Ni6AsP2 (P-6)

Ni6AsP2 was modelled from Ru2P (P-62m; itself made from Fe2P by substitution) by replacing Ru by Ni, then replacing 33.3% of the P by As in an ordered pattern.

Method
We optimised the atoms and lattice with plane-wave PBEsol in Quantum ESPRESSO, keeping the symmetry. For comparison we relaxed it with the machine-learned potential MACE-MPA-0 and PW91 (VASP).

Computing times, on virtual CPUs of a shared server
Method | k-points | One run
PBEsol (Quantum ESPRESSO) | 7×7×10 | 84 s on 8 CPUs
PW91 (VASP) | 7×7×10 | not given
r2SCAN (VASP) | 7×7×10 | not given
MACE-MPA-0 | n/a | under 1 s on 1 CPU
One run is the wall time to compute the 9-atom cell from scratch, at fixed geometry with those k-points, plus any analysis of its bands, orbitals and charges, which differs between methods.

The density of states is a broadened average over interpolated bands, and can be 20% or more from the value at the Fermi level itself. The properties listed below are for a state with no moment on Ni. The formation energy's elemental references include orthorhombic P.

Properties
Property | PBEsol | MACE-MPA-0 | PW91
Formation energy (eV/atom) | −0.463 | −0.421 | −0.418
Volume per atom (Å³) | 11.21 | 11.55 | 11.74
Bulk modulus (GPa) | n/a | 174 | n/a
Density of states within 0.4 eV of E_F (states/eV per atom) | 0.55 | n/a | 0.58

It has no band gap in PBEsol, and the states at the Fermi level are mainly Ni d.

Stability
At 0 K, MACE-MPA-0 finds no imaginary vibration in a supercell of 18 atoms. Its PBEsol energy of mixing from Ni2P and Ni2As in the P-62m structure is −19 meV/atom.

Structure
The crystal is hexagonal (P-6). Its primitive cell in extended XYZ format, in Å:
9
Lattice="5.8996 0 0 -2.9498 5.1092 0 0 0 3.3477" pbc="T T T"
As 2.95 1.703 0
P 0 3.406 0
P 0 0 1.674
Ni 0.598 4.949 1.674
Ni 1.037 2.117 1.674
Ni -1.636 3.153 1.674
Ni -0.712 1.306 0
Ni 2.174 3.839 0
Ni -1.463 5.073 0